Relaxed structures: WIr2In

In WIr2In, one In atom in 8 was replaced by Al, Ag or Pb. All runs used one cell of 32 atoms, in which the atoms and the lattice relaxed.

WIr2In (P4/mmm), relaxed in SOGGA (VASP):
{"group": "P4/mmm", "cell": {"a": 2.847, "c": 7.657}, "sites": [["In", "1d", 0.5, 0.5, 0.5], ["Ir", "2g", 0, 0, 0.2343], ["W", "1c", 0.5, 0.5, 0]]}

WIr2In (P4/mmm), relaxed in r2SCAN+SOC (our DFT code):
{"group": "P4/mmm", "cell": {"a": 2.866, "c": 7.713}, "sites": [["In", "1d", 0.5, 0.5, 0.5], ["Ir", "2g", 0, 0, 0.2333], ["W", "1c", 0.5, 0.5, 0]]}

WIr2In (P4/mmm), relaxed in HSE06 (our DFT code):
{"group": "P4/mmm", "cell": {"a": 2.858, "c": 7.671}, "sites": [["In", "1d", 0.5, 0.5, 0.5], ["Ir", "2g", 0, 0, 0.2339], ["W", "1c", 0.5, 0.5, 0]]}

Al substituting for In in WIr2In (P4/mmm), 1 in 8, relaxed in r2SCAN (our DFT code):
{"group": "I4/mmm", "cell": {"a": 8.094, "c": 15.285}, "sites": [["Al", "2a", 0, 0, 0], ["In", "2b", 0, 0, 0.5], ["In", "4c", 0, 0.5, 0], ["In", "8h", 0.2466, 0.2466, 0], ["Ir", "16n", 0, 0.247, 0.1307], ["Ir", "16n", 0, 0.2503, 0.3671], ["W", "4d", 0, 0.5, 0.25], ["W", "4e", 0, 0, 0.2499], ["W", "8f", 0.25, 0.25, 0.25]]}

Al substituting for In in WIr2In (P4/mmm), 1 in 8, relaxed in PBEsol (our DFT code):
{"group": "I4/mmm", "cell": {"a": 8.053, "c": 15.266}, "sites": [["Al", "2a", 0, 0, 0], ["In", "2b", 0, 0, 0.5], ["In", "4c", 0, 0.5, 0], ["In", "8h", 0.2466, 0.2466, 0], ["Ir", "16n", 0, 0.2472, 0.1309], ["Ir", "16n", 0, 0.2503, 0.3671], ["W", "4d", 0, 0.5, 0.25], ["W", "4e", 0, 0, 0.25], ["W", "8f", 0.25, 0.25, 0.25]]}

Al substituting for In in WIr2In (P4/mmm), 1 in 8, relaxed in SOGGA (VASP):
{"group": "I4/mmm", "cell": {"a": 8.036, "c": 15.215}, "sites": [["Al", "2a", 0, 0, 0], ["In", "2b", 0, 0, 0.5], ["In", "4c", 0, 0.5, 0], ["In", "8h", 0.2467, 0.2467, 0], ["Ir", "16n", 0, 0.2472, 0.1307], ["Ir", "16n", 0, 0.2503, 0.3675], ["W", "4d", 0, 0.5, 0.25], ["W", "4e", 0, 0, 0.25], ["W", "8f", 0.25, 0.25, 0.25]]}

Al substituting for In in WIr2In (P4/mmm), 1 in 8, relaxed in r2SCAN+SOC (our DFT code):
{"group": "I4/mmm", "cell": {"a": 8.086, "c": 15.319}, "sites": [["Al", "2a", 0, 0, 0], ["In", "2b", 0, 0, 0.5], ["In", "4c", 0, 0.5, 0], ["In", "8h", 0.2465, 0.2465, 0], ["Ir", "16n", 0, 0.247, 0.1308], ["Ir", "16n", 0, 0.2502, 0.3669], ["W", "4d", 0, 0.5, 0.25], ["W", "4e", 0, 0, 0.2498], ["W", "8f", 0.25, 0.25, 0.25]]}

Al substituting for In in WIr2In (P4/mmm), 1 in 8, relaxed in HSE06 (our DFT code):
{"group": "I4/mmm", "cell": {"a": 8.067, "c": 15.233}, "sites": [["Al", "2a", 0, 0, 0], ["In", "2b", 0, 0, 0.5], ["In", "4c", 0, 0.5, 0], ["In", "8h", 0.2467, 0.2467, 0], ["Ir", "16n", 0, 0.2471, 0.1304], ["Ir", "16n", 0, 0.2502, 0.3672], ["W", "4d", 0, 0.5, 0.25], ["W", "4e", 0, 0, 0.2497], ["W", "8f", 0.25, 0.25, 0.25]]}

Ag substituting for In in WIr2In (P4/mmm), 1 in 8, relaxed in r2SCAN (our DFT code):
{"group": "I4/mmm", "cell": {"a": 8.086, "c": 15.443}, "sites": [["Ag", "2a", 0, 0, 0], ["In", "2b", 0, 0, 0.5], ["In", "4c", 0, 0.5, 0], ["In", "8h", 0.2423, 0.2423, 0], ["Ir", "16n", 0, 0.2495, 0.1354], ["Ir", "16n", 0, 0.2502, 0.368], ["W", "4d", 0, 0.5, 0.25], ["W", "4e", 0, 0, 0.2512], ["W", "8f", 0.25, 0.25, 0.25]]}

Ag substituting for In in WIr2In (P4/mmm), 1 in 8, relaxed in PBEsol (our DFT code):
{"group": "I4/mmm", "cell": {"a": 8.044, "c": 15.41}, "sites": [["Ag", "2a", 0, 0, 0], ["In", "2b", 0, 0, 0.5], ["In", "4c", 0, 0.5, 0], ["In", "8h", 0.2424, 0.2424, 0], ["Ir", "16n", 0, 0.2493, 0.1351], ["Ir", "16n", 0, 0.2502, 0.3678], ["W", "4d", 0, 0.5, 0.25], ["W", "4e", 0, 0, 0.2512], ["W", "8f", 0.25, 0.25, 0.25]]}

Ag substituting for In in WIr2In (P4/mmm), 1 in 8, relaxed in SOGGA (VASP):
{"group": "I4/mmm", "cell": {"a": 8.025, "c": 15.358}, "sites": [["Ag", "2a", 0, 0, 0], ["In", "2b", 0, 0, 0.5], ["In", "4c", 0, 0.5, 0], ["In", "8h", 0.2426, 0.2426, 0], ["Ir", "16n", 0, 0.2491, 0.1347], ["Ir", "16n", 0, 0.2503, 0.3683], ["W", "4d", 0, 0.5, 0.25], ["W", "4e", 0, 0, 0.2513], ["W", "8f", 0.25, 0.25, 0.25]]}

Ag substituting for In in WIr2In (P4/mmm), 1 in 8, relaxed in r2SCAN+SOC (our DFT code):
{"group": "I4/mmm", "cell": {"a": 8.086, "c": 15.446}, "sites": [["Ag", "2a", 0, 0, 0], ["In", "2b", 0, 0, 0.5], ["In", "4c", 0, 0.5, 0], ["In", "8h", 0.2423, 0.2423, 0], ["Ir", "16n", 0, 0.2494, 0.1355], ["Ir", "16n", 0, 0.2503, 0.3679], ["W", "4d", 0, 0.5, 0.25], ["W", "4e", 0, 0, 0.2511], ["W", "8f", 0.25, 0.25, 0.25]]}

Ag substituting for In in WIr2In (P4/mmm), 1 in 8, relaxed in HSE06 (our DFT code):
{"group": "I4/mmm", "cell": {"a": 8.059, "c": 15.393}, "sites": [["Ag", "2a", 0, 0, 0], ["In", "2b", 0, 0, 0.5], ["In", "4c", 0, 0.5, 0], ["In", "8h", 0.2423, 0.2423, 0], ["Ir", "16n", 0, 0.2495, 0.1355], ["Ir", "16n", 0, 0.2503, 0.3683], ["W", "4d", 0, 0.5, 0.25], ["W", "4e", 0, 0, 0.2514], ["W", "8f", 0.25, 0.25, 0.25]]}

Pb substituting for In in WIr2In (P4/mmm), 1 in 8, relaxed in r2SCAN (our DFT code):
{"group": "I4/mmm", "cell": {"a": 8.12, "c": 15.482}, "sites": [["In", "2b", 0, 0, 0.5], ["In", "4c", 0, 0.5, 0], ["In", "8h", 0.2464, 0.2464, 0.5], ["Ir", "16n", 0, 0.2497, 0.3665], ["Ir", "16n", 0, 0.2509, 0.1344], ["Pb", "2a", 0, 0, 0], ["W", "4d", 0, 0.5, 0.25], ["W", "4e", 0, 0, 0.2505], ["W", "8f", 0.25, 0.25, 0.25]]}

Pb substituting for In in WIr2In (P4/mmm), 1 in 8, relaxed in PBEsol (our DFT code):
{"group": "I4/mmm", "cell": {"a": 8.079, "c": 15.451}, "sites": [["In", "2b", 0, 0, 0.5], ["In", "4c", 0, 0.5, 0], ["In", "8h", 0.2463, 0.2463, 0.5], ["Ir", "16n", 0, 0.2497, 0.3663], ["Ir", "16n", 0, 0.251, 0.1343], ["Pb", "2a", 0, 0, 0], ["W", "4d", 0, 0.5, 0.25], ["W", "4e", 0, 0, 0.2503], ["W", "8f", 0.25, 0.25, 0.25]]}

Pb substituting for In in WIr2In (P4/mmm), 1 in 8, relaxed in SOGGA (VASP):
{"group": "I4/mmm", "cell": {"a": 8.061, "c": 15.392}, "sites": [["In", "2b", 0, 0, 0.5], ["In", "4c", 0, 0.5, 0], ["In", "8h", 0.2464, 0.2464, 0.5], ["Ir", "16n", 0, 0.2497, 0.3667], ["Ir", "16n", 0, 0.2509, 0.1338], ["Pb", "2a", 0, 0, 0], ["W", "4d", 0, 0.5, 0.25], ["W", "4e", 0, 0, 0.2503], ["W", "8f", 0.25, 0.25, 0.25]]}

Pb substituting for In in WIr2In (P4/mmm), 1 in 8, relaxed in r2SCAN+SOC (our DFT code):
{"group": "I4/mmm", "cell": {"a": 8.112, "c": 15.51}, "sites": [["In", "2b", 0, 0, 0.5], ["In", "4c", 0, 0.5, 0], ["In", "8h", 0.2465, 0.2465, 0.5], ["Ir", "16n", 0, 0.2498, 0.3666], ["Ir", "16n", 0, 0.2508, 0.1346], ["Pb", "2a", 0, 0, 0], ["W", "4d", 0, 0.5, 0.25], ["W", "4e", 0, 0, 0.2508], ["W", "8f", 0.25, 0.25, 0.25]]}

Pb substituting for In in WIr2In (P4/mmm), 1 in 8, relaxed in HSE06 (our DFT code):
{"group": "I4/mmm", "cell": {"a": 8.088, "c": 15.424}, "sites": [["In", "2b", 0, 0, 0.5], ["In", "4c", 0, 0.5, 0], ["In", "8h", 0.2465, 0.2465, 0.5], ["Ir", "16n", 0, 0.2497, 0.3668], ["Ir", "16n", 0, 0.2505, 0.134], ["Pb", "2a", 0, 0, 0], ["W", "4d", 0, 0.5, 0.25], ["W", "4e", 0, 0, 0.2507], ["W", "8f", 0.25, 0.25, 0.25]]}
